Computed properties of BiSbAs2 (R3m)

The starting structure is a calculated one from the Alexandria database (agm005120742).

Method
We optimised the atoms and lattice with plane-wave r2SCAN+D3(BJ) in VASP, keeping the symmetry. We then ran RPA@r2SCAN (VASP) on the result.

Computing times, on virtual CPUs of a shared Intel Xeon server
Method | k-points | One run
r2SCAN+D3(BJ) (VASP) | 11×11×11 | not given
r2SCAN+D3(BJ) (GPAW) | 11×11×11 | 21 min on 8 CPUs
v2-sregTM (VASP) | 11×11×11 | not given
r2SCAN+rVV10 (VASP) | 11×11×11 | not given
HSE06+D3(BJ) (VASP) | 10×10×10 | not given
RPA@r2SCAN (VASP) | n/a | not given
One run is the wall time to compute the 4-atom cell from scratch, at fixed geometry with those k-points, plus any analysis of its bands, orbitals and charges, which differs between methods. HSE06+D3(BJ) (VASP) takes its exact exchange from every second k-point along each axis. The RPA's time for a cell covers about twenty starts of its program, on the primitive cell and several k-meshes, which count as one run.

The RPA's numerical error is about 5 meV per atom in a crystal with a clear gap and 15 in one without, or at times three times that, so it doesn't resolve smaller differences. The Fermi velocity is from interpolated bands, which at times puts it 10 to 20% too low. The density of states is a broadened average over interpolated bands, and can be 20% or more from the value at the Fermi level itself.

Structure
data_BiSbAs2
_symmetry_space_group_name_H-M 'R3m'
_symmetry_Int_Tables_number 160
_cell_length_a 4.015
_cell_length_b 4.015
_cell_length_c 24.059
_cell_angle_alpha 90
_cell_angle_beta 90
_cell_angle_gamma 120
loop_
_atom_site_label
_atom_site_fract_x
_atom_site_fract_y
_atom_site_fract_z
As1 0 0 0.6029
As2 0 0 0.7856
Sb1 0 0 0.1777
Bi1 0 0 0.9996

Properties
Property | Method and value
Formation energy (eV/atom) | r2SCAN+D3(BJ) gives 0.012, RPA@r2SCAN gives 0.028
Volume per atom (Å³) | r2SCAN+D3(BJ) gives 27.99
Density of states at E_F (states/eV per atom) | r2SCAN+D3(BJ) gives 0.16
Mean Fermi velocity (10⁵ m/s) | r2SCAN+D3(BJ) gives 5.2

It has no band gap in r2SCAN+D3(BJ). It has none in HSE06+D3(BJ) either.